Relaxed structures: Ti3VMo4Pd4

The Ti and V atoms of Ti3VMo4Pd4 were arranged in different patterns on the sites that they share. All patterns used one cell of 24 atoms with 8 of these sites, and the atoms and the lattice relaxed.

Ti3VMo4Pd4 (P-1), relaxed in PBEsol:
{"group": "P-1", "cell": {"a": 6.267, "b": 6.268, "c": 9.636, "alpha": 108.98, "beta": 90.0, "gamma": 90.01}, "sites": [["Mo", "2i", 0.126, 0.586, 0.4201], ["Mo", "2i", 0.1261, 0.0833, 0.4186], ["Mo", "2i", 0.3761, 0.4144, 0.5807], ["Mo", "2i", 0.3763, 0.9172, 0.5823], ["Pd", "2i", 0.1314, 0.9136, 0.0902], ["Pd", "2i", 0.1314, 0.4294, 0.0952], ["Pd", "2i", 0.3816, 0.0842, 0.9051], ["Pd", "2i", 0.3817, 0.5687, 0.9013], ["Ti", "2i", 0.1239, 0.2549, 0.7615], ["Ti", "2i", 0.1244, 0.7582, 0.7654], ["Ti", "2i", 0.3739, 0.2433, 0.238], ["V", "2i", 0.3738, 0.752, 0.2521]]}

Ti3VMo4Pd4 (Amm2), relaxed in r2SCAN:
{"group": "Amm2", "cell": {"a": 3.149, "b": 6.305, "c": 18.434}, "sites": [["Mo", "2a", 0, 0, 0.4607], ["Mo", "2a", 0, 0, 0.962], ["Mo", "4e", 0.5, 0.2477, 0.5418], ["Pd", "2a", 0, 0, 0.2949], ["Pd", "2a", 0, 0, 0.7983], ["Pd", "4e", 0.5, 0.2379, 0.701], ["Ti", "2a", 0, 0, 0.1332], ["Ti", "4e", 0.5, 0.2491, 0.3702], ["V", "2a", 0, 0, 0.6248]]}

Ti3VMo4Pd4 (Amm2), relaxed in PBEsol:
{"group": "Amm2", "cell": {"a": 3.132, "b": 6.271, "c": 18.224}, "sites": [["Mo", "2a", 0, 0, 0.4604], ["Mo", "2a", 0, 0, 0.9616], ["Mo", "4e", 0.5, 0.2479, 0.5421], ["Pd", "2a", 0, 0, 0.2944], ["Pd", "2a", 0, 0, 0.798], ["Pd", "4e", 0.5, 0.238, 0.7015], ["Ti", "2a", 0, 0, 0.1335], ["Ti", "4e", 0.5, 0.2489, 0.37], ["V", "2a", 0, 0, 0.6251]]}

Ti3VMo4Pd4 (Pmm2), relaxed in r2SCAN:
{"group": "Pmm2", "cell": {"a": 3.149, "b": 6.304, "c": 9.217}, "sites": [["Mo", "1c", 0.5, 0, 0.5763], ["Mo", "1d", 0.5, 0.5, 0.5782], ["Mo", "2g", 0, 0.2525, 0.4163], ["Pd", "1c", 0.5, 0, 0.9102], ["Pd", "1d", 0.5, 0.5, 0.9036], ["Pd", "2g", 0, 0.2619, 0.0981], ["Ti", "1c", 0.5, 0, 0.2337], ["Ti", "2g", 0, 0.2485, 0.7595], ["V", "1d", 0.5, 0.5, 0.2502]]}

Ti3VMo4Pd4 (Pmm2), relaxed in PBEsol:
{"group": "Pmm2", "cell": {"a": 3.133, "b": 6.27, "c": 9.112}, "sites": [["Mo", "1c", 0.5, 0, 0.577], ["Mo", "1d", 0.5, 0.5, 0.5788], ["Mo", "2g", 0, 0.2523, 0.4158], ["Pd", "1c", 0.5, 0, 0.9112], ["Pd", "1d", 0.5, 0.5, 0.9042], ["Pd", "2g", 0, 0.2618, 0.097], ["Ti", "1c", 0.5, 0, 0.2332], ["Ti", "2g", 0, 0.2484, 0.7601], ["V", "1d", 0.5, 0.5, 0.2495]]}
